Relaxed structures: HgInCl

The amount of Zn in HgInCl was varied, by putting it in place of one Hg atom in cells of 30 and 12 atoms. In each cell the atoms and the lattice relaxed.

HgInCl (I4/mmm), relaxed in LDA (SIESTA):
{"group": "I4/mmm", "cell": {"a": 4.18, "c": 16.46}, "sites": [["Cl", "4e", 0, 0, 0.3172], ["Hg", "4c", 0, 0.5, 0], ["In", "4e", 0, 0, 0.1449]]}

Zn substituting for Hg in HgInCl (I4/mmm), 10% Zn, relaxed in r2SCAN+rVV10 (our DFT code):
{"group": "C2/m", "cell": {"a": 13.271, "b": 17.797, "c": 9.453, "beta": 133.26}, "sites": [["Cl", "4g", 0, 0.1864, 0], ["Cl", "8j", 0.1029, 0.3113, 0.4032], ["Cl", "8j", 0.2013, 0.1909, 0.8013], ["Hg", "2d", 0, 0.5, 0.5], ["Hg", "4i", 0.0656, 0.5, 0.8746], ["Hg", "4i", 0.1221, 0, 0.8852], ["Hg", "4i", 0.1756, 0, 0.262], ["Hg", "4i", 0.2292, 0.5, 0.3206], ["In", "4g", 0, 0.346, 0], ["In", "8j", 0.0973, 0.1521, 0.399], ["In", "8j", 0.1983, 0.3503, 0.7993], ["Zn", "2c", 0, 0, 0.5]]}

Zn substituting for Hg in HgInCl (I4/mmm), 10% Zn, relaxed in rVV10 (our DFT code):
{"group": "C2/m", "cell": {"a": 13.777, "b": 18.067, "c": 9.78, "beta": 134.09}, "sites": [["Cl", "4h", 0, 0.3168, 0.5], ["Cl", "8j", 0.102, 0.1843, 0.9023], ["Cl", "8j", 0.201, 0.3143, 0.3007], ["Hg", "2a", 0, 0, 0], ["Hg", "4i", 0.0705, 0, 0.3787], ["Hg", "4i", 0.1178, 0.5, 0.386], ["Hg", "4i", 0.1795, 0.5, 0.7672], ["Hg", "4i", 0.227, 0, 0.8208], ["In", "4h", 0, 0.1561, 0.5], ["In", "8j", 0.0986, 0.3447, 0.8989], ["In", "8j", 0.1991, 0.1534, 0.3], ["Zn", "2b", 0, 0.5, 0]]}

Zn substituting for Hg in HgInCl (I4/mmm), 10% Zn, relaxed in LDA (SIESTA):
{"group": "C2/m", "cell": {"a": 12.681, "b": 16.609, "c": 9.06, "beta": 131.96}, "sites": [["Cl", "4g", 0, 0.1806, 0], ["Cl", "8j", 0.1028, 0.3163, 0.4027], ["Cl", "8j", 0.2013, 0.1863, 0.8015], ["Hg", "2d", 0, 0.5, 0.5], ["Hg", "4i", 0.0759, 0.5, 0.8834], ["Hg", "4i", 0.1179, 0, 0.8856], ["Hg", "4i", 0.1749, 0, 0.2645], ["Hg", "4i", 0.2201, 0.5, 0.3151], ["In", "4g", 0, 0.3511, 0], ["In", "8j", 0.0976, 0.145, 0.399], ["In", "8j", 0.1974, 0.3585, 0.7986], ["Zn", "2c", 0, 0, 0.5]]}

Zn substituting for Hg in HgInCl (I4/mmm), 25% Zn, relaxed in r2SCAN+rVV10 (our DFT code) (doubtful: the result may have an error that comes from the set-up or the analysis):
{"group": "C2/m", "cell": {"a": 6.073, "b": 17.573, "c": 5.903, "beta": 95.48}, "sites": [["Cl", "8j", 0.1826, 0.1879, 0.7622], ["Hg", "2a", 0, 0, 0], ["Hg", "2b", 0, 0.5, 0], ["Hg", "2c", 0, 0, 0.5], ["In", "8j", 0.2186, 0.3495, 0.7329], ["Zn", "2d", 0, 0.5, 0.5]]}

Zn substituting for Hg in HgInCl (I4/mmm), 25% Zn, relaxed in rVV10 (our DFT code):
{"group": "C2/m", "cell": {"a": 6.202, "b": 18.063, "c": 6.136, "beta": 91.62}, "sites": [["Cl", "8j", 0.2219, 0.3146, 0.2534], ["Hg", "2b", 0, 0.5, 0], ["Hg", "2c", 0, 0, 0.5], ["Hg", "2d", 0, 0.5, 0.5], ["In", "8j", 0.2362, 0.1537, 0.2457], ["Zn", "2a", 0, 0, 0]]}
